Crystal record: LiCaTeI (R3m)

LiCaTeI was derived from LiMgTeI (R3m) by replacing Mg by Ca.

VASP relaxed the cell in r2SCAN, with PBE PAW potentials (Li_sv, Ca_sv, Te, I), a 520 eV cutoff, Gaussian smearing of 0.02 eV. A copy was also relaxed with PBEsol (Quantum ESPRESSO) and the machine-learned potential PET-OMat-S+D3(BJ).

Computing times, on virtual CPUs of a shared AMD EPYC server
Method | k-points | One run
r2SCAN (VASP) | 8×8×8 | not given
PBEsol (Quantum ESPRESSO) | 8×8×8 | 4.1 min on 1 CPU
mTASK (VASP) | 8×8×8 | not given
HSE06 (VASP) | 4×4×4 | not given
PET-OMat-S+D3(BJ) | n/a | under 1 s on 1 CPU
One run is the wall time to compute the 4-atom cell from scratch, at fixed geometry with those k-points, plus any analysis of its bands, orbitals and charges, which differs between methods.

Spin-orbit coupling is left out of the properties listed below, though the crystal holds I and Te. The formation energy's elemental references include the I2 molecule.

{"space_group": "R3m (No. 160, hexagonal axes)", "abc_angstrom": [4.886, 4.886, 23.27], "angles": [90, 90, 120], "sites": [["Li", "3a", 0, 0, 0.9999], ["Ca", "3a", 0, 0, 0.5062], ["Te", "3a", 0, 0, 0.8834], ["I", "3a", 0, 0, 0.3723]]}

At 0 K, PBEsol finds no imaginary vibration at the zone centre, though local-orbital LDA in the program SIESTA finds almost no stiffness against one strain.

Property | r2SCAN | PBEsol | PET-OMat-S+D3(BJ)
Band gap (eV) | 3.54 | 2.94 | n/a
Formation energy (eV/atom) | −1.529 | −1.307 | −1.343
Volume per atom (Å³) | 40.09 | 38.63 | 38.06
Bulk modulus (GPa) | n/a | 17 | 17
Harmonic-mean electron mass (m_e) | n/a | 0.319 | n/a
Shear modulus (GPa) | n/a | 3 | 3

In r2SCAN the valence edge is mainly Te p. mTASK in the program VASP disagrees on the band gap, giving 5.62 eV. The hybrid DD-RSH-CAM in the program VASP has no result, as it needs a permittivity, and no sound one was reached.